Relaxed structures: Hf7AlC2N2

Biaxial strain was applied to Hf7AlC2N2 in the (001) plane. Positive strain is tensile. Indices refer to the conventional cell of the ordered crystal (Pmm2). The atoms and the rest of the lattice relaxed, so that the only stress is the imposed one.

Hf7AlC2N2 (Pmm2), -1.5% biaxial strain in the (001) plane, relaxed in r2SCAN (VASP):
{"group": "Pmm2", "cell": {"a": 3.218, "b": 7.471, "c": 7.454}, "sites": [["Al", "1d", 0.5, 0.5, 0.6929], ["C", "1b", 0, 0.5, 0.517], ["C", "1c", 0.5, 0, 0.5049], ["Hf", "1c", 0.5, 0, 0.2055], ["Hf", "1c", 0.5, 0, 0.8009], ["Hf", "1d", 0.5, 0.5, 0.2917], ["Hf", "2g", 0, 0.206, 0.5114], ["Hf", "2g", 0, 0.2973, 0.9928], ["N", "1a", 0, 0, 0.0095], ["N", "1d", 0.5, 0.5, 0.9693]]}

Hf7AlC2N2 (Pmm2), -1.5% biaxial strain in the (001) plane, relaxed in PBEsol (VASP):
{"group": "Pmm2", "cell": {"a": 3.199, "b": 7.429, "c": 7.43}, "sites": [["Al", "1d", 0.5, 0.5, 0.694], ["C", "1b", 0, 0.5, 0.5115], ["C", "1c", 0.5, 0, 0.505], ["Hf", "1c", 0.5, 0, 0.2058], ["Hf", "1c", 0.5, 0, 0.8005], ["Hf", "1d", 0.5, 0.5, 0.2927], ["Hf", "2g", 0, 0.2057, 0.5107], ["Hf", "2g", 0, 0.2972, 0.9928], ["N", "1a", 0, 0, 0.0084], ["N", "1d", 0.5, 0.5, 0.9749]]}

Hf7AlC2N2 (Pmm2), +1.5% biaxial strain in the (001) plane, relaxed in r2SCAN (VASP):
{"group": "Pmm2", "cell": {"a": 3.315, "b": 7.699, "c": 7.31}, "sites": [["Al", "1d", 0.5, 0.5, 0.693], ["C", "1b", 0, 0.5, 0.5226], ["C", "1c", 0.5, 0, 0.505], ["Hf", "1c", 0.5, 0, 0.2033], ["Hf", "1c", 0.5, 0, 0.8029], ["Hf", "1d", 0.5, 0.5, 0.2918], ["Hf", "2g", 0, 0.2058, 0.5095], ["Hf", "2g", 0, 0.2971, 0.9927], ["N", "1a", 0, 0, 0.0091], ["N", "1d", 0.5, 0.5, 0.968]]}

Hf7AlC2N2 (Pmm2), +1.5% biaxial strain in the (001) plane, relaxed in PBEsol (VASP):
{"group": "Pmm2", "cell": {"a": 3.297, "b": 7.655, "c": 7.283}, "sites": [["Al", "1d", 0.5, 0.5, 0.6943], ["C", "1b", 0, 0.5, 0.5171], ["C", "1c", 0.5, 0, 0.505], ["Hf", "1c", 0.5, 0, 0.2034], ["Hf", "1c", 0.5, 0, 0.8026], ["Hf", "1d", 0.5, 0.5, 0.2933], ["Hf", "2g", 0, 0.2054, 0.5086], ["Hf", "2g", 0, 0.2971, 0.993], ["N", "1a", 0, 0, 0.008], ["N", "1d", 0.5, 0.5, 0.9733]]}

Hf7AlC2N2 (Pmm2), +3% biaxial strain in the (001) plane, relaxed in r2SCAN (VASP):
{"group": "Pmm2", "cell": {"a": 3.364, "b": 7.812, "c": 7.243}, "sites": [["Al", "1d", 0.5, 0.5, 0.6935], ["C", "1b", 0, 0.5, 0.5251], ["C", "1c", 0.5, 0, 0.5048], ["Hf", "1c", 0.5, 0, 0.2022], ["Hf", "1c", 0.5, 0, 0.8036], ["Hf", "1d", 0.5, 0.5, 0.2917], ["Hf", "2g", 0, 0.206, 0.5085], ["Hf", "2g", 0, 0.2965, 0.9925], ["N", "1a", 0, 0, 0.0088], ["N", "1d", 0.5, 0.5, 0.9684]]}

Hf7AlC2N2 (Pmm2), +3% biaxial strain in the (001) plane, relaxed in PBEsol (VASP):
{"group": "Pmm2", "cell": {"a": 3.345, "b": 7.768, "c": 7.212}, "sites": [["Al", "1d", 0.5, 0.5, 0.6946], ["C", "1b", 0, 0.5, 0.5196], ["C", "1c", 0.5, 0, 0.5049], ["Hf", "1c", 0.5, 0, 0.2023], ["Hf", "1c", 0.5, 0, 0.8035], ["Hf", "1d", 0.5, 0.5, 0.2935], ["Hf", "2g", 0, 0.2055, 0.5075], ["Hf", "2g", 0, 0.2966, 0.9929], ["N", "1a", 0, 0, 0.0076], ["N", "1d", 0.5, 0.5, 0.9732]]}

Hf7AlC2N2 (Pmm2), +3% biaxial strain in the (001) plane, other dimensions held, relaxed in r2SCAN (VASP):
{"group": "Pmm2", "cell": {"a": 3.364, "b": 7.812, "c": 7.38}, "sites": [["Al", "1d", 0.5, 0.5, 0.6921], ["C", "1b", 0, 0.5, 0.5227], ["C", "1c", 0.5, 0, 0.5053], ["Hf", "1c", 0.5, 0, 0.2028], ["Hf", "1c", 0.5, 0, 0.8034], ["Hf", "1d", 0.5, 0.5, 0.2919], ["Hf", "2g", 0, 0.2053, 0.5095], ["Hf", "2g", 0, 0.2973, 0.9929], ["N", "1a", 0, 0, 0.0096], ["N", "1d", 0.5, 0.5, 0.9672]]}

Hf7AlC2N2 (Pmm2), +3% biaxial strain in the (001) plane, other dimensions held, relaxed in PBEsol (VASP):
{"group": "Pmm2", "cell": {"a": 3.345, "b": 7.768, "c": 7.354}, "sites": [["Al", "1d", 0.5, 0.5, 0.6934], ["C", "1b", 0, 0.5, 0.5164], ["C", "1c", 0.5, 0, 0.5053], ["Hf", "1c", 0.5, 0, 0.2028], ["Hf", "1c", 0.5, 0, 0.8032], ["Hf", "1d", 0.5, 0.5, 0.2938], ["Hf", "2g", 0, 0.2048, 0.5084], ["Hf", "2g", 0, 0.2974, 0.9933], ["N", "1a", 0, 0, 0.0082], ["N", "1d", 0.5, 0.5, 0.9734]]}
